Computed properties of MoW5Co2 (P-4m2)

MoW5Co2 was modelled from Mo3Al (Pm-3n) by replacing Al by Co, then replacing 83.3% of the Mo by W in an ordered pattern.

r2SCAN: meta-GGA DFT, gave the structure
HSE12s: hybrid DFT, relaxed for itself
PBEsol: plane-wave DFT, relaxed for itself
SevenNet-0: machine-learned potential, relaxed for itself

Computing times, on virtual CPUs of a shared AMD EPYC server
Method | k-points | One run
r2SCAN | 7×7×7 | 2.4 min on 1 CPU
PBEsol | 7×7×7 | 80 s on 1 CPU
HSE12s | 6×6×6 | 2.8 min on 8 CPUs
SevenNet-0 | n/a | under 1 s on 1 CPU
PBEsol+DMFT (w2dynamics) | 8×8×8 | not given
One run is the wall time to compute the 8-atom cell from scratch, at fixed geometry with those k-points, plus any analysis of its bands, orbitals and charges, which differs between methods. DMFT's k-points and times are for primitive cells, which can have fewer atoms, and one run covers its bands and all the iterations of its loop.

r2SCAN tends to overstate a metal's moments. HSE12s tends to make a metal's bands too wide and its moments too large, so a GGA is often nearer to measurement. HSE12s is a refit of the screened hybrid HSE06, with more exact exchange of half the range. The density of states is a broadened average over interpolated bands, and can be 20% or more from the value at the Fermi level itself. The spins were started parallel, and another order may lie lower.

Property | Method and value
Formation energy (eV/atom) | r2SCAN gives 0.167, PBEsol gives 0.117, SevenNet-0 gives −0.044
Spin moment per atom (μB) | r2SCAN gives 0.57, HSE12s gives 0.74, PBEsol gives 0.29
Volume per atom (Å³) | r2SCAN gives 14.69, PBEsol gives 14.37, SevenNet-0 gives 14.87
Bulk modulus (GPa) | PBEsol gives 296, SevenNet-0 gives 339
Density of states within 0.4 eV of E_F (states/eV per atom) | r2SCAN gives 0.76, HSE12s gives 0.41, PBEsol gives 1.11
Shear modulus (GPa) | PBEsol gives 139, SevenNet-0 gives 83
Debye temperature from elasticity (K) | PBEsol gives 398, SevenNet-0 gives 314

It has no band gap in r2SCAN, and the states at the Fermi level are mainly W d and Co d. It has none in HSE12s either. Dynamical mean-field theory (PBEsol+DMFT in w2dynamics; U = 7.3 eV and J = 0.88 eV on Co d; U = 3.2 eV and J = 0.53 eV on Mo d) describes the paramagnet at 600 K. Such results depend on U and J. The paramagnet is a Fermi liquid. It has a mass enhancement of 1.3 and no large unscreened d moment.

At 0 K, r2SCAN finds no imaginary vibration at the zone centre. In r2SCAN it is unstable against its elements.

Tetragonal, P-4m2 (No. 115), with a = 4.911 Å, c = 4.874 Å
Co 2g (0, 1/2, 0.251)
W 4j (0.250, 0, 0.250), 1c (1/2, 1/2, 1/2)
Mo 1b (1/2, 1/2, 0)